Relaxed structures: Na6CS

Hydrostatic pressure was applied to Na6CS. The atoms and the lattice relaxed at each pressure.

Na6CS (Pmmm), at 1.5 GPa, relaxed in PBEsol (GPAW):
{"group": "Pmmm", "cell": {"a": 4.728, "b": 5.096, "c": 8.175}, "sites": [["C", "1d", 0.5, 0, 0.5], ["Na", "1e", 0, 0.5, 0], ["Na", "1h", 0.5, 0.5, 0.5], ["Na", "2q", 0, 0, 0.3487], ["Na", "2s", 0.5, 0, 0.1882], ["S", "1a", 0, 0, 0]]}

Na6CS (Pmmm), at 3 GPa, relaxed in PBEsol (GPAW):
{"group": "Pmmm", "cell": {"a": 4.644, "b": 5.01, "c": 8.04}, "sites": [["C", "1d", 0.5, 0, 0.5], ["Na", "1e", 0, 0.5, 0], ["Na", "1h", 0.5, 0.5, 0.5], ["Na", "2q", 0, 0, 0.3487], ["Na", "2s", 0.5, 0, 0.1875], ["S", "1a", 0, 0, 0]]}

Na6CS (Pmmm), at 4.5 GPa, relaxed in PBEsol (GPAW):
{"group": "Pmmm", "cell": {"a": 4.576, "b": 4.939, "c": 7.927}, "sites": [["C", "1d", 0.5, 0, 0.5], ["Na", "1e", 0, 0.5, 0], ["Na", "1h", 0.5, 0.5, 0.5], ["Na", "2q", 0, 0, 0.3486], ["Na", "2s", 0.5, 0, 0.1869], ["S", "1a", 0, 0, 0]]}
